BeZn6S7 (R3m)

BeZn6S7 was built from CdZn6S7 (R3m; itself made from ZnS by substitution) by replacing Cd by Hg, then replacing Hg by Be.

How was it computed?
r2SCAN: meta-GGA DFT (VASP), gave the structure
HSE06: hybrid DFT (VASP), at the r2SCAN geometry
PBEsol: plane-wave DFT (VASP), relaxed for itself

Computing times, on virtual CPUs of a shared Intel Xeon server
Method | k-points | One run
r2SCAN (VASP) | 7×7×7 | not given
PBEsol (VASP) | 7×7×7 | not given
TPSS (Quantum ESPRESSO) | 7×7×7 | 37 min on 16 CPUs
HSE06 (VASP) | 4×4×4 | not given
One run is the wall time to compute the 14-atom cell from scratch, at fixed geometry with those k-points, plus any analysis of its bands, orbitals and charges, which differs between methods.

The formation energy's elemental references include the S8 molecule. Optical values are for the mean permittivity over polarisations, from direct transitions, broadened by 0.1 eV or more, and lack excitons, local fields and phonons. They have a k-mesh of their own (10×10×10), which can leave them a few per cent off. For HSE06 they come from the transitions of r2SCAN, all moved by the difference between the direct gaps, which can jump by a few tenths of an eV where that gap changes its k-point or its bands. The onset of absorption is not the band gap. In tests on known crystals, it was typically 23% too low in PBEsol and 8% too low in r2SCAN, but 9% too high with the hybrid HSE06. In tests on transparent crystals, the index at 589 nm was typically 11% too high in PBEsol and 6% too high in r2SCAN, and 3 or 4% off with the hybrid HSE06.

Where are the atoms?
The crystal is trigonal, R3m (No. 160, hexagonal axes), with a = 3.760 Å, c = 64.580 Å. Its sites are S 3a (0, 0, 0.0329), 3a (0, 0, 0.7480), 3a (0, 0, 0.4632), 3a (0, 0, 0.1784), 3a (0, 0, 0.8936), 3a (0, 0, 0.6088), 3a (0, 0, 0.3243); Zn 3a (0, 0, 0.7120), 3a (0, 0, 0.4272), 3a (0, 0, 0.1424), 3a (0, 0, 0.8576), 3a (0, 0, 0.5729), 3a (0, 0, 0.2881); Be 3a (0, 0, 0.0005).

What does the calculation predict?
Property | r2SCAN | HSE06 | PBEsol
Band gap (eV) | 2.93 | 3.61 | 2.30
Formation energy (eV/atom) | −0.995 | n/a | −0.833
Volume per atom (Å³) | 18.83 | n/a | 18.53
Onset of strong absorption (10 per μm), in eV | 4.29 | 4.83 | 3.71
Reflectance at 589 nm (%) | 17.9 | 16.1 | 21.3

In r2SCAN the gap is direct; the valence edge is mainly S p; the conduction edge is mainly S s and Zn s.

What is known of its stability?
At 0 K, the machine-learned potential PET-OMat-S finds no imaginary vibration in a supercell of 56 atoms.